Relaxed structures: La2O3

In La2O3, one La atom in 16 (site 1 of 2) was replaced by K, Ta or W. All runs used one cell of 40 atoms, in which the atoms and the lattice relaxed.

La2O3 (Ia-3), relaxed in r2SCAN+rVV10:
{"group": "Ia-3", "cell": {"a": 11.345}, "sites": [["La", "8b", 0.25, 0.25, 0.25], ["La", "24d", 0, 0.25, 0.4714], ["O", "48e", 0.1105, 0.1481, 0.6216]]}

K substituting for La (site 1 of 2) in La2O3 (Ia-3), 1 in 16, spin-polarized, relaxed in r2SCAN:
{"group": "R-3", "cell": {"a": 16.118, "c": 9.916}, "sites": [["K", "3a", 0, 0, 0], ["La", "9e", 0, 0.5, 0], ["La", "18f", 0.0067, 0.7675, 0.021], ["La", "18f", 0.0752, 0.1773, 0.6466], ["O", "18f", 0.0024, 0.7308, 0.2636], ["O", "18f", 0.0052, 0.4846, 0.7579], ["O", "18f", 0.0688, 0.1627, 0.3934], ["O", "18f", 0.0798, 0.9028, 0.8822]]}

K substituting for La (site 1 of 2) in La2O3 (Ia-3), 1 in 16, spin-polarized, relaxed in PBEsol:
{"group": "R-3", "cell": {"a": 15.974, "c": 9.823}, "sites": [["K", "3b", 0, 0, 0.5], ["La", "9d", 0, 0.5, 0.5], ["La", "18f", 0.0067, 0.7675, 0.5211], ["La", "18f", 0.0753, 0.1774, 0.1469], ["O", "18f", 0.0022, 0.7312, 0.763], ["O", "18f", 0.0052, 0.4851, 0.2577], ["O", "18f", 0.0693, 0.163, 0.8941], ["O", "18f", 0.0799, 0.9029, 0.3825]]}

K substituting for La (site 1 of 2) in La2O3 (Ia-3), 1 in 16, spin-polarized, relaxed in r2SCAN+rVV10:
{"group": "R-3", "cell": {"a": 16.059, "c": 9.889}, "sites": [["K", "3b", 0, 0, 0.5], ["La", "9d", 0, 0.5, 0.5], ["La", "18f", 0.0066, 0.7674, 0.5212], ["La", "18f", 0.0754, 0.1772, 0.1468], ["O", "18f", 0.0024, 0.7307, 0.7632], ["O", "18f", 0.0051, 0.4845, 0.2578], ["O", "18f", 0.069, 0.1627, 0.8934], ["O", "18f", 0.0792, 0.9028, 0.3822]]}

Ta substituting for La (site 1 of 2) in La2O3 (Ia-3), 1 in 16, spin-polarized, relaxed in r2SCAN:
{"group": "R-3", "cell": {"a": 15.866, "c": 9.858}, "sites": [["La", "9d", 0, 0.5, 0.5], ["La", "18f", 0.0109, 0.7711, 0.514], ["La", "18f", 0.0764, 0.1743, 0.1504], ["O", "18f", 0.0044, 0.2675, 0.2511], ["O", "18f", 0.0079, 0.4871, 0.2501], ["O", "18f", 0.0606, 0.9347, 0.3931], ["O", "18f", 0.0727, 0.164, 0.9002], ["Ta", "3b", 0, 0, 0.5]]}

Ta substituting for La (site 1 of 2) in La2O3 (Ia-3), 1 in 16, spin-polarized, relaxed in PBEsol:
{"group": "R-3", "cell": {"a": 15.731, "c": 9.775}, "sites": [["La", "9d", 0, 0.5, 0.5], ["La", "18f", 0.0107, 0.7711, 0.5145], ["La", "18f", 0.0764, 0.1747, 0.1501], ["O", "18f", 0.0036, 0.2672, 0.2495], ["O", "18f", 0.0082, 0.4875, 0.2509], ["O", "18f", 0.0615, 0.9343, 0.3928], ["O", "18f", 0.0726, 0.1643, 0.9006], ["Ta", "3b", 0, 0, 0.5]]}

Ta substituting for La (site 1 of 2) in La2O3 (Ia-3), 1 in 16, spin-polarized, relaxed in r2SCAN+rVV10:
{"group": "R-3", "cell": {"a": 15.819, "c": 9.824}, "sites": [["La", "9d", 0, 0.5, 0.5], ["La", "18f", 0.0109, 0.7711, 0.5135], ["La", "18f", 0.0766, 0.1743, 0.1507], ["O", "18f", 0.0042, 0.2675, 0.2513], ["O", "18f", 0.0077, 0.4869, 0.2502], ["O", "18f", 0.0606, 0.9344, 0.393], ["O", "18f", 0.0727, 0.164, 0.9], ["Ta", "3b", 0, 0, 0.5]]}

W substituting for La (site 1 of 2) in La2O3 (Ia-3), 1 in 16, spin-polarized, relaxed in r2SCAN:
{"group": "R-3", "cell": {"a": 15.93, "c": 9.785}, "sites": [["La", "9d", 0, 0.5, 0.5], ["La", "18f", 0.0127, 0.7755, 0.5166], ["La", "18f", 0.0729, 0.1733, 0.152], ["O", "18f", 0.0017, 0.2681, 0.2472], ["O", "18f", 0.0058, 0.4827, 0.2506], ["O", "18f", 0.0673, 0.9269, 0.3936], ["O", "18f", 0.0695, 0.1649, 0.8965], ["W", "3b", 0, 0, 0.5]]}

W substituting for La (site 1 of 2) in La2O3 (Ia-3), 1 in 16, spin-polarized, relaxed in PBEsol:
{"group": "R-3", "cell": {"a": 15.774, "c": 9.712}, "sites": [["La", "9d", 0, 0.5, 0.5], ["La", "18f", 0.0126, 0.7753, 0.5164], ["La", "18f", 0.0734, 0.1733, 0.1519], ["O", "18f", 0.002, 0.2679, 0.2475], ["O", "18f", 0.0063, 0.4835, 0.2508], ["O", "18f", 0.0666, 0.9286, 0.3935], ["O", "18f", 0.0704, 0.1652, 0.8981], ["W", "3b", 0, 0, 0.5]]}

W substituting for La (site 1 of 2) in La2O3 (Ia-3), 1 in 16, spin-polarized, relaxed in r2SCAN+rVV10:
{"group": "R-3", "cell": {"a": 15.883, "c": 9.751}, "sites": [["La", "9d", 0, 0.5, 0.5], ["La", "18f", 0.0127, 0.7754, 0.5161], ["La", "18f", 0.073, 0.1732, 0.1523], ["O", "18f", 0.0017, 0.2683, 0.2476], ["O", "18f", 0.0056, 0.4824, 0.2505], ["O", "18f", 0.0672, 0.927, 0.3935], ["O", "18f", 0.0696, 0.1649, 0.8964], ["W", "3b", 0, 0, 0.5]]}
